Relaxed structures: TaWS2Se2

Biaxial strain was applied to TaWS2Se2 in the (0001) plane. Positive strain is tensile. The atoms and the rest of the lattice relaxed, so that the only stress is the imposed one.

TaWS2Se2 (P3m1), relaxed in HSE06+D3(BJ):
{"group": "P3m1", "cell": {"a": 3.256, "c": 12.167}, "sites": [["S", "1b", "1/3", "2/3", 0.6172], ["S", "1c", "2/3", "1/3", 0.3862], ["Se", "1b", "1/3", "2/3", 0.8779], ["Se", "1c", "2/3", "1/3", 0.1181], ["Ta", "1b", "1/3", "2/3", 0.2601], ["W", "1c", "2/3", "1/3", 0.7405]]}

TaWS2Se2 (P3m1), +1% biaxial strain in the (0001) plane, relaxed in r2SCAN+D3(BJ):
{"group": "P3m1", "cell": {"a": 3.342, "c": 12.607}, "sites": [["S", "1b", "1/3", "2/3", 0.622], ["S", "1c", "2/3", "1/3", 0.381], ["Se", "1b", "1/3", "2/3", 0.8716], ["Se", "1c", "2/3", "1/3", 0.1247], ["Ta", "1b", "1/3", "2/3", 0.2609], ["W", "1c", "2/3", "1/3", 0.7398]]}

TaWS2Se2 (P3m1), +1% biaxial strain in the (0001) plane, relaxed in rVV10:
{"group": "P3m1", "cell": {"a": 3.39, "c": 12.685}, "sites": [["S", "1b", "1/3", "2/3", 0.6204], ["S", "1c", "2/3", "1/3", 0.3825], ["Se", "1b", "1/3", "2/3", 0.8729], ["Se", "1c", "2/3", "1/3", 0.1234], ["Ta", "1b", "1/3", "2/3", 0.2616], ["W", "1c", "2/3", "1/3", 0.7392]]}

TaWS2Se2 (P3m1), +1% biaxial strain in the (0001) plane, relaxed in HSE06+D3(BJ):
{"group": "P3m1", "cell": {"a": 3.288, "c": 12.132}, "sites": [["S", "1b", "1/3", "2/3", 0.6179], ["S", "1c", "2/3", "1/3", 0.3855], ["Se", "1b", "1/3", "2/3", 0.8774], ["Se", "1c", "2/3", "1/3", 0.1186], ["Ta", "1b", "1/3", "2/3", 0.2601], ["W", "1c", "2/3", "1/3", 0.7405]]}

TaWS2Se2 (P3m1), +2% biaxial strain in the (0001) plane, relaxed in r2SCAN+D3(BJ):
{"group": "P3m1", "cell": {"a": 3.375, "c": 12.568}, "sites": [["S", "1b", "1/3", "2/3", 0.6225], ["S", "1c", "2/3", "1/3", 0.3805], ["Se", "1b", "1/3", "2/3", 0.8712], ["Se", "1c", "2/3", "1/3", 0.1251], ["Ta", "1b", "1/3", "2/3", 0.2609], ["W", "1c", "2/3", "1/3", 0.7399]]}

TaWS2Se2 (P3m1), +2% biaxial strain in the (0001) plane, relaxed in rVV10:
{"group": "P3m1", "cell": {"a": 3.424, "c": 12.635}, "sites": [["S", "1b", "1/3", "2/3", 0.6209], ["S", "1c", "2/3", "1/3", 0.3819], ["Se", "1b", "1/3", "2/3", 0.8727], ["Se", "1c", "2/3", "1/3", 0.1236], ["Ta", "1b", "1/3", "2/3", 0.2615], ["W", "1c", "2/3", "1/3", 0.7393]]}

TaWS2Se2 (P3m1), +2% biaxial strain in the (0001) plane, relaxed in HSE06+D3(BJ):
{"group": "P3m1", "cell": {"a": 3.321, "c": 12.1}, "sites": [["S", "1b", "1/3", "2/3", 0.6185], ["S", "1c", "2/3", "1/3", 0.3849], ["Se", "1b", "1/3", "2/3", 0.8769], ["Se", "1c", "2/3", "1/3", 0.1191], ["Ta", "1b", "1/3", "2/3", 0.2601], ["W", "1c", "2/3", "1/3", 0.7406]]}

TaWS2Se2 (P3m1), +3% biaxial strain in the (0001) plane, relaxed in r2SCAN+D3(BJ):
{"group": "P3m1", "cell": {"a": 3.408, "c": 12.529}, "sites": [["S", "1b", "1/3", "2/3", 0.623], ["S", "1c", "2/3", "1/3", 0.3799], ["Se", "1b", "1/3", "2/3", 0.8709], ["Se", "1c", "2/3", "1/3", 0.1253], ["Ta", "1b", "1/3", "2/3", 0.2608], ["W", "1c", "2/3", "1/3", 0.74]]}

TaWS2Se2 (P3m1), +3% biaxial strain in the (0001) plane, relaxed in rVV10:
{"group": "P3m1", "cell": {"a": 3.458, "c": 12.589}, "sites": [["S", "1b", "1/3", "2/3", 0.6213], ["S", "1c", "2/3", "1/3", 0.3815], ["Se", "1b", "1/3", "2/3", 0.8724], ["Se", "1c", "2/3", "1/3", 0.124], ["Ta", "1b", "1/3", "2/3", 0.2616], ["W", "1c", "2/3", "1/3", 0.7392]]}

TaWS2Se2 (P3m1), +3% biaxial strain in the (0001) plane, relaxed in HSE06+D3(BJ):
{"group": "P3m1", "cell": {"a": 3.353, "c": 12.068}, "sites": [["S", "1b", "1/3", "2/3", 0.6191], ["S", "1c", "2/3", "1/3", 0.3843], ["Se", "1b", "1/3", "2/3", 0.8764], ["Se", "1c", "2/3", "1/3", 0.1195], ["Ta", "1b", "1/3", "2/3", 0.2602], ["W", "1c", "2/3", "1/3", 0.7406]]}

TaWS2Se2 (P3m1), +3% biaxial strain in the (0001) plane, other dimensions held, relaxed in r2SCAN+D3(BJ):
{"group": "P3m1", "cell": {"a": 3.408, "c": 12.646}, "sites": [["S", "1b", "1/3", "2/3", 0.624], ["S", "1c", "2/3", "1/3", 0.3789], ["Se", "1b", "1/3", "2/3", 0.8698], ["Se", "1c", "2/3", "1/3", 0.1265], ["Ta", "1b", "1/3", "2/3", 0.2609], ["W", "1c", "2/3", "1/3", 0.7399]]}

TaWS2Se2 (P3m1), +3% biaxial strain in the (0001) plane, other dimensions held, relaxed in rVV10:
{"group": "P3m1", "cell": {"a": 3.458, "c": 12.74}, "sites": [["S", "1b", "1/3", "2/3", 0.6225], ["S", "1c", "2/3", "1/3", 0.3803], ["Se", "1b", "1/3", "2/3", 0.8709], ["Se", "1c", "2/3", "1/3", 0.1254], ["Ta", "1b", "1/3", "2/3", 0.2616], ["W", "1c", "2/3", "1/3", 0.7392]]}

TaWS2Se2 (P3m1), +3% biaxial strain in the (0001) plane, other dimensions held, relaxed in HSE06+D3(BJ):
{"group": "P3m1", "cell": {"a": 3.353, "c": 12.167}, "sites": [["S", "1b", "1/3", "2/3", 0.6199], ["S", "1c", "2/3", "1/3", 0.3833], ["Se", "1b", "1/3", "2/3", 0.8755], ["Se", "1c", "2/3", "1/3", 0.1204], ["Ta", "1b", "1/3", "2/3", 0.2601], ["W", "1c", "2/3", "1/3", 0.7406]]}
